Relaxed structures: RbCaSbI6

In RbCaSbI6, every I atom was replaced by Cl or Br. Each began in the structure of RbCaSbI6, and the atoms and the lattice relaxed within its symmetry.

RbCaSbI6 (P312), relaxed in PBEsol (VASP):
{"group": "P312", "cell": {"a": 7.864, "c": 7.878}, "sites": [["Ca", "1d", "1/3", "2/3", 0.5], ["I", "6l", 0.3755, 0.0078, 0.7257], ["Rb", "1a", 0, 0, 0], ["Sb", "1f", "2/3", "1/3", 0.5]]}

RbCaSbI6 (P312), relaxed in LDA (GPAW) (doubtful: it relaxed to a cell whose proportions differ from the given one's by over 8%):
{"group": "P312", "cell": {"a": 7.793, "c": 7.336}, "sites": [["Ca", "1d", "1/3", "2/3", 0.5], ["I", "6l", 0.3817, 0.0059, 0.7432], ["Rb", "1a", 0, 0, 0], ["Sb", "1f", "2/3", "1/3", 0.5]]}

RbCaSbI6 (P312), relaxed in PBEsol0 (VASP):
{"group": "P312", "cell": {"a": 7.84, "c": 7.971}, "sites": [["Ca", "1d", "1/3", "2/3", 0.5], ["I", "6l", 0.3731, 0.0101, 0.7208], ["Rb", "1a", 0, 0, 0], ["Sb", "1f", "2/3", "1/3", 0.5]]}

RbCaSbCl6 (P312), relaxed in PBEsol (VASP):
{"group": "P312", "cell": {"a": 7.003, "c": 7.059}, "sites": [["Ca", "1d", "1/3", "2/3", 0.5], ["Cl", "6l", 0.3747, 0.0071, 0.7153], ["Rb", "1a", 0, 0, 0], ["Sb", "1f", "2/3", "1/3", 0.5]]}

RbCaSbCl6 (P312), relaxed in r2SCAN (VASP):
{"group": "P312", "cell": {"a": 7.058, "c": 7.066}, "sites": [["Ca", "1d", "1/3", "2/3", 0.5], ["Cl", "6l", 0.3752, 0.0083, 0.716], ["Rb", "1a", 0, 0, 0], ["Sb", "1f", "2/3", "1/3", 0.5]]}

RbCaSbCl6 (P312), relaxed in PBEsol0 (VASP):
{"group": "P312", "cell": {"a": 6.992, "c": 7.064}, "sites": [["Ca", "1d", "1/3", "2/3", 0.5], ["Cl", "6l", 0.3744, 0.0088, 0.7133], ["Rb", "1a", 0, 0, 0], ["Sb", "1f", "2/3", "1/3", 0.5]]}

RbCaSbBr6 (P312), relaxed in PBEsol (VASP):
{"group": "P312", "cell": {"a": 7.338, "c": 7.422}, "sites": [["Br", "6l", 0.3749, 0.0071, 0.7203], ["Ca", "1d", "1/3", "2/3", 0.5], ["Rb", "1a", 0, 0, 0], ["Sb", "1f", "2/3", "1/3", 0.5]]}

RbCaSbBr6 (P312), relaxed in r2SCAN (VASP):
{"group": "P312", "cell": {"a": 7.407, "c": 7.459}, "sites": [["Br", "6l", 0.3744, 0.0083, 0.7197], ["Ca", "1d", "1/3", "2/3", 0.5], ["Rb", "1a", 0, 0, 0], ["Sb", "1f", "2/3", "1/3", 0.5]]}

RbCaSbBr6 (P312), relaxed in LDA (GPAW) (doubtful: it relaxed to a cell whose proportions differ from the given one's by over 8%):
{"group": "P312", "cell": {"a": 7.278, "c": 6.844}, "sites": [["Br", "6l", 0.3834, 0.0052, 0.7402], ["Ca", "1d", "1/3", "2/3", 0.5], ["Rb", "1a", 0, 0, 0], ["Sb", "1f", "2/3", "1/3", 0.5]]}

RbCaSbBr6 (P312), relaxed in PBEsol0 (VASP):
{"group": "P312", "cell": {"a": 7.316, "c": 7.458}, "sites": [["Br", "6l", 0.3735, 0.009, 0.7169], ["Ca", "1d", "1/3", "2/3", 0.5], ["Rb", "1a", 0, 0, 0], ["Sb", "1f", "2/3", "1/3", 0.5]]}
